Relaxed structures: InBiSe2

The In and Bi atoms of InBiSe2 were arranged in different patterns on the sites that they share. All patterns used one cell of 16 atoms with 8 of these sites, and the atoms and the lattice relaxed.

InBiSe2 (R3m), R3m order with 40% unlike pairs, relaxed in r2SCAN:
{"group": "R3m", "cell": {"a": 4.189, "c": 23.952}, "sites": [["Bi", "3a", 0, 0, 0], ["In", "3a", 0, 0, 0.1793], ["Se", "3a", 0, 0, 0.3992], ["Se", "3a", 0, 0, 0.5884]]}

InBiSe2 (R3m), R3m order with 40% unlike pairs, relaxed in PBEsol:
{"group": "R3m", "cell": {"a": 4.143, "c": 22.79}, "sites": [["Bi", "3a", 0, 0, 0], ["In", "3a", 0, 0, 0.8282], ["Se", "3a", 0, 0, 0.4117], ["Se", "3a", 0, 0, 0.5932]]}

InBiSe2 (Pm), relaxed in r2SCAN:
{"group": "Pm", "cell": {"a": 7.294, "b": 3.999, "c": 8.078, "beta": 108.02}, "sites": [["Bi", "1a", 0.7776, 0, 0.4913], ["Bi", "1a", 0.9984, 0, 0.9993], ["In", "1b", 0.3159, 0.5, 0.4891], ["In", "1b", 0.5043, 0.5, 0.9997], ["Se", "1a", 0.4347, 0, 0.2233], ["Se", "1a", 0.6099, 0, 0.7862], ["Se", "1b", 0.1165, 0.5, 0.7797], ["Se", "1b", 0.909, 0.5, 0.23]]}

InBiSe2 (Pm), relaxed in PBEsol:
{"group": "Pm", "cell": {"a": 7.161, "b": 3.931, "c": 7.957, "beta": 108.16}, "sites": [["Bi", "1b", 0.7962, 0.5, 0.4944], ["Bi", "1b", 0.998, 0.5, 0.9998], ["In", "1a", 0.3329, 0, 0.4929], ["In", "1a", 0.501, 0, 0.0009], ["Se", "1a", 0.1031, 0, 0.7643], ["Se", "1a", 0.9092, 0, 0.2391], ["Se", "1b", 0.4257, 0.5, 0.2288], ["Se", "1b", 0.6001, 0.5, 0.7785]]}

InBiSe2 (R3m), R3m order with 55% unlike pairs, relaxed in r2SCAN:
{"group": "R3m", "cell": {"a": 8.399, "c": 23.641}, "sites": [["Bi", "3a", 0, 0, 0.1881], ["Bi", "9b", 0.1699, 0.3398, 0.3364], ["In", "3a", 0, 0, 0.9994], ["In", "9b", 0.007, 0.5035, 0.1748], ["Se", "3a", 0, 0, 0.4015], ["Se", "3a", 0, 0, 0.591], ["Se", "9b", 0.1668, 0.3336, 0.7342], ["Se", "9b", 0.1717, 0.3435, 0.9172]]}

InBiSe2 (R3m), R3m order with 55% unlike pairs, relaxed in PBEsol:
{"group": "R3m", "cell": {"a": 8.251, "c": 22.669}, "sites": [["Bi", "3a", 0, 0, 0.1794], ["Bi", "9b", 0.1681, 0.3362, 0.3343], ["In", "3a", 0, 0, 0.0018], ["In", "9b", 0.0018, 0.5009, 0.1689], ["Se", "3a", 0, 0, 0.4078], ["Se", "3a", 0, 0, 0.5891], ["Se", "9b", 0.1684, 0.3367, 0.7414], ["Se", "9b", 0.1705, 0.3409, 0.9186]]}

InBiSe2 (Cm), relaxed in r2SCAN:
{"group": "Cm", "cell": {"a": 15.015, "b": 8.657, "c": 7.489, "beta": 109.62}, "sites": [["Bi", "2a", 0.0173, 0.5, 0.9786], ["Bi", "2a", 0.271, 0, 0.5122], ["Bi", "4b", 0.0219, 0.2495, 0.4887], ["In", "2a", 0.0215, 0, 0.003], ["In", "2a", 0.271, 0.5, 0.496], ["In", "4b", 0.2706, 0.2518, 0.0019], ["Se", "2a", 0.1379, 0.5, 0.7524], ["Se", "2a", 0.1468, 0, 0.731], ["Se", "2a", 0.4023, 0.5, 0.2634], ["Se", "2a", 0.4031, 0, 0.2616], ["Se", "4b", 0.1421, 0.2503, 0.2606], ["Se", "4b", 0.3963, 0.2333, 0.7482]]}

InBiSe2 (Cm), relaxed in PBEsol:
{"group": "Cm", "cell": {"a": 14.762, "b": 8.505, "c": 7.36, "beta": 109.45}, "sites": [["Bi", "2a", 0.02, 0.5, 0.9877], ["Bi", "2a", 0.2715, 0, 0.5111], ["Bi", "4b", 0.0209, 0.2493, 0.4944], ["In", "2a", 0.021, 0, 0.0043], ["In", "2a", 0.2705, 0.5, 0.4943], ["In", "4b", 0.2708, 0.252, 0.002], ["Se", "2a", 0.1415, 0.5, 0.751], ["Se", "2a", 0.1449, 0, 0.7384], ["Se", "2a", 0.3991, 0, 0.2561], ["Se", "2a", 0.3992, 0.5, 0.2574], ["Se", "4b", 0.1437, 0.2499, 0.2541], ["Se", "4b", 0.3968, 0.2414, 0.748]]}
